Relaxed structures: GaN

Films of GaN with (110) faces were cut to different thicknesses. Each has the bulk's composition, and bare surfaces. The in-plane lattice was held at the bulk's, and all atoms relaxed.

The (110) surface of GaN (F-43m), 6.3 Å film, relaxed in LDA (VASP):
8
Lattice="4.4607 0 0 0 3.1542 0 0 0 17.7291" pbc="T T F"
N 1.179 0 6.478
Ga 2.072 1.577 6.712
Ga 0.034 0 8.009
N 3.407 1.577 8.071
N 1.176 0 9.658
Ga 2.264 1.577 9.72
Ga 4.302 0 11.017
N 3.409 1.577 11.251

The (110) surface of GaN (F-43m), 7.9 Å film, relaxed in LDA (VASP):
10
Lattice="4.4607 0 0 0 3.1542 0 0 0 19.3054" pbc="T T F"
N 1.165 0 6.476
Ga 2.057 1.577 6.698
Ga 0.035 0 8.034
N 3.402 1.577 8.064
N 1.145 0 9.653
Ga 2.264 1.577 9.653
N 3.402 1.577 11.242
Ga 0.035 0 11.271
Ga 2.057 1.577 12.607
N 1.165 0 12.83

The (110) surface of GaN (F-43m), 9.5 Å film, relaxed in LDA (VASP):
12
Lattice="4.4607 0 0 0 3.1542 0 0 0 20.8818" pbc="T T F"
N 1.159 0 6.478
Ga 2.051 1.577 6.702
Ga 0.024 0 8.027
N 3.394 1.577 8.065
N 1.146 0 9.646
Ga 2.263 1.577 9.67
Ga 0.033 0 11.211
N 3.376 1.577 11.236
N 1.163 0 12.816
Ga 2.254 1.577 12.855
Ga 4.282 0 14.18
N 3.389 1.577 14.404

The (110) surface of GaN (F-43m), 11.0 Å film, relaxed in LDA (VASP):
14
Lattice="4.4607 0 0 0 3.1542 0 0 0 22.4581" pbc="T T F"
N 1.153 0 6.476
Ga 2.046 1.577 6.699
Ga 0.02 0 8.027
N 3.389 1.577 8.064
N 1.139 0 9.646
Ga 2.255 1.577 9.663
Ga 0.036 0 11.229
N 3.379 1.577 11.229
N 1.139 0 12.812
Ga 2.255 1.577 12.795
Ga 0.02 0 14.431
N 3.389 1.577 14.394
Ga 2.046 1.577 15.759
N 1.153 0 15.982
